Relaxed structures: Sr2CoZnO2Se2

In Sr2CoZnO2Se2, every Se atom was replaced by S or Te. Each began in the structure of Sr2CoZnO2Se2, and the atoms and the lattice relaxed within its symmetry.

Sr2CoZnO2Se2 (P3m1), spin-polarized, relaxed in PBEsol (GPAW):
{"group": "P3m1", "cell": {"a": 3.981, "c": 11.491}, "sites": [["Co", "1a", 0, 0, 0.2229], ["O", "1a", 0, 0, 0.0633], ["O", "1a", 0, 0, 0.5546], ["Se", "1b", "1/3", "2/3", 0.2898], ["Se", "1c", "2/3", "1/3", 0.8014], ["Sr", "1b", "1/3", "2/3", 0.0039], ["Sr", "1c", "2/3", "1/3", 0.491], ["Zn", "1a", 0, 0, 0.7184]]}

Sr2CoZnO2Se2 (P3m1), spin-polarized, relaxed in r2SCAN (VASP):
{"group": "P3m1", "cell": {"a": 4.028, "c": 11.644}, "sites": [["Co", "1a", 0, 0, 0.2211], ["O", "1a", 0, 0, 0.0626], ["O", "1a", 0, 0, 0.556], ["Se", "1b", "1/3", "2/3", 0.2923], ["Se", "1c", "2/3", "1/3", 0.7996], ["Sr", "1b", "1/3", "2/3", 0.0022], ["Sr", "1c", "2/3", "1/3", 0.4935], ["Zn", "1a", 0, 0, 0.7181]]}

Sr2CoZnO2Se2 (P3m1), spin-polarized, relaxed in mBEEF (VASP):
{"group": "P3m1", "cell": {"a": 4.048, "c": 11.787}, "sites": [["Co", "1a", 0, 0, 0.22], ["O", "1a", 0, 0, 0.0627], ["O", "1a", 0, 0, 0.5573], ["Se", "1b", "1/3", "2/3", 0.2914], ["Se", "1c", "2/3", "1/3", 0.7988], ["Sr", "1b", "1/3", "2/3", 0.003], ["Sr", "1c", "2/3", "1/3", 0.495], ["Zn", "1a", 0, 0, 0.7174]]}

Sr2CoZnO2Se2 (P3m1), spin-polarized, relaxed in PBE0 (VASP):
{"group": "P3m1", "cell": {"a": 4.027, "c": 11.804}, "sites": [["Co", "1a", 0, 0, 0.219], ["O", "1a", 0, 0, 0.0613], ["O", "1a", 0, 0, 0.5572], ["Se", "1b", "1/3", "2/3", 0.2946], ["Se", "1c", "2/3", "1/3", 0.7991], ["Sr", "1b", "1/3", "2/3", 0.0008], ["Sr", "1c", "2/3", "1/3", 0.4958], ["Zn", "1a", 0, 0, 0.7177]]}

Sr2CoZnO2Se2 (P3m1), spin-polarized, relaxed in LDA+U (SIESTA):
{"group": "P3m1", "cell": {"a": 3.961, "c": 11.272}, "sites": [["Co", "1a", 0, 0, 0.222], ["O", "1a", 0, 0, 0.0594], ["O", "1a", 0, 0, 0.5535], ["Se", "1b", "1/3", "2/3", 0.2955], ["Se", "1c", "2/3", "1/3", 0.801], ["Sr", "1b", "1/3", "2/3", 0.0012], ["Sr", "1c", "2/3", "1/3", 0.4943], ["Zn", "1a", 0, 0, 0.7186]]}

Sr2CoZnO2S2 (P3m1), spin-polarized, relaxed in PBEsol (GPAW):
{"group": "P3m1", "cell": {"a": 3.869, "c": 11.259}, "sites": [["Co", "1a", 0, 0, 0.2291], ["O", "1a", 0, 0, 0.0661], ["O", "1a", 0, 0, 0.557], ["S", "1b", "1/3", "2/3", 0.2877], ["S", "1c", "2/3", "1/3", 0.8014], ["Sr", "1b", "1/3", "2/3", 0.9972], ["Sr", "1c", "2/3", "1/3", 0.4831], ["Zn", "1a", 0, 0, 0.7239]]}

Sr2CoZnO2S2 (P3m1), spin-polarized, relaxed in r2SCAN (VASP):
{"group": "P3m1", "cell": {"a": 3.916, "c": 11.407}, "sites": [["Co", "1a", 0, 0, 0.227], ["O", "1a", 0, 0, 0.0651], ["O", "1a", 0, 0, 0.558], ["S", "1b", "1/3", "2/3", 0.2906], ["S", "1c", "2/3", "1/3", 0.7992], ["Sr", "1b", "1/3", "2/3", 0.996], ["Sr", "1c", "2/3", "1/3", 0.4862], ["Zn", "1a", 0, 0, 0.7233]]}

Sr2CoZnO2S2 (P3m1), spin-polarized, relaxed in PBE0 (VASP):
{"group": "P3m1", "cell": {"a": 3.918, "c": 11.558}, "sites": [["Co", "1a", 0, 0, 0.2245], ["O", "1a", 0, 0, 0.0632], ["O", "1a", 0, 0, 0.5591], ["S", "1b", "1/3", "2/3", 0.2937], ["S", "1c", "2/3", "1/3", 0.7988], ["Sr", "1b", "1/3", "2/3", 0.9944], ["Sr", "1c", "2/3", "1/3", 0.4889], ["Zn", "1a", 0, 0, 0.7228]]}

Sr2CoZnO2S2 (P3m1), spin-polarized, relaxed in LDA+U (SIESTA):
{"group": "P3m1", "cell": {"a": 3.849, "c": 11.051}, "sites": [["Co", "1a", 0, 0, 0.2285], ["O", "1a", 0, 0, 0.0628], ["O", "1a", 0, 0, 0.5561], ["S", "1b", "1/3", "2/3", 0.2925], ["S", "1c", "2/3", "1/3", 0.7998], ["Sr", "1b", "1/3", "2/3", 0.995], ["Sr", "1c", "2/3", "1/3", 0.4866], ["Zn", "1a", 0, 0, 0.7243]]}

Sr2CoZnO2Te2 (P3m1), spin-polarized, relaxed in PBEsol (GPAW):
{"group": "P3m1", "cell": {"a": 4.101, "c": 12.15}, "sites": [["Co", "1a", 0, 0, 0.2114], ["O", "1a", 0, 0, 0.0608], ["O", "1a", 0, 0, 0.554], ["Sr", "1b", "1/3", "2/3", 0.0134], ["Sr", "1c", "2/3", "1/3", 0.5037], ["Te", "1b", "1/3", "2/3", 0.2909], ["Te", "1c", "2/3", "1/3", 0.8018], ["Zn", "1a", 0, 0, 0.7096]]}

Sr2CoZnO2Te2 (P3m1), spin-polarized, relaxed in r2SCAN (VASP):
{"group": "P3m1", "cell": {"a": 4.188, "c": 12.228}, "sites": [["Co", "1a", 0, 0, 0.2116], ["O", "1a", 0, 0, 0.0609], ["O", "1a", 0, 0, 0.5543], ["Sr", "1b", "1/3", "2/3", 0.012], ["Sr", "1c", "2/3", "1/3", 0.5044], ["Te", "1b", "1/3", "2/3", 0.2936], ["Te", "1c", "2/3", "1/3", 0.7996], ["Zn", "1a", 0, 0, 0.7091]]}

Sr2CoZnO2Te2 (P3m1), spin-polarized, relaxed in mBEEF (VASP):
{"group": "P3m1", "cell": {"a": 4.199, "c": 12.361}, "sites": [["Co", "1a", 0, 0, 0.2114], ["O", "1a", 0, 0, 0.0617], ["O", "1a", 0, 0, 0.5555], ["Sr", "1b", "1/3", "2/3", 0.013], ["Sr", "1c", "2/3", "1/3", 0.5054], ["Te", "1b", "1/3", "2/3", 0.2918], ["Te", "1c", "2/3", "1/3", 0.7981], ["Zn", "1a", 0, 0, 0.7085]]}

Sr2CoZnO2S2 (P3m1), held on the lattice of Sr2CoZnO2Se2, spin-polarized, relaxed in HSE06 (VASP):
{"group": "P3m1", "cell": {"a": 4.031, "c": 11.794}, "sites": [["Co", "1a", 0, 0, 0.223], ["O", "1a", 0, 0, 0.0636], ["O", "1a", 0, 0, 0.5592], ["S", "1b", "1/3", "2/3", 0.2905], ["S", "1c", "2/3", "1/3", 0.7952], ["Sr", "1b", "1/3", "2/3", 0.9991], ["Sr", "1c", "2/3", "1/3", 0.4936], ["Zn", "1a", 0, 0, 0.7213]]}

Sr2CoZnO2S2 (P3m1), held on the lattice of Sr2CoZnO2Se2, spin-polarized, relaxed in PBEsol (GPAW):
{"group": "P3m1", "cell": {"a": 3.981, "c": 11.491}, "sites": [["Co", "1a", 0, 0, 0.227], ["O", "1a", 0, 0, 0.0662], ["O", "1a", 0, 0, 0.5571], ["S", "1b", "1/3", "2/3", 0.2859], ["S", "1c", "2/3", "1/3", 0.7982], ["Sr", "1b", "1/3", "2/3", 0.0013], ["Sr", "1c", "2/3", "1/3", 0.4875], ["Zn", "1a", 0, 0, 0.7223]]}

Sr2CoZnO2S2 (P3m1), held on the lattice of Sr2CoZnO2Se2, spin-polarized, relaxed in r2SCAN (VASP):
{"group": "P3m1", "cell": {"a": 4.028, "c": 11.643}, "sites": [["Co", "1a", 0, 0, 0.2252], ["O", "1a", 0, 0, 0.0653], ["O", "1a", 0, 0, 0.5583], ["S", "1b", "1/3", "2/3", 0.2886], ["S", "1c", "2/3", "1/3", 0.7963], ["Sr", "1b", "1/3", "2/3", 0.9997], ["Sr", "1c", "2/3", "1/3", 0.4904], ["Zn", "1a", 0, 0, 0.7218]]}
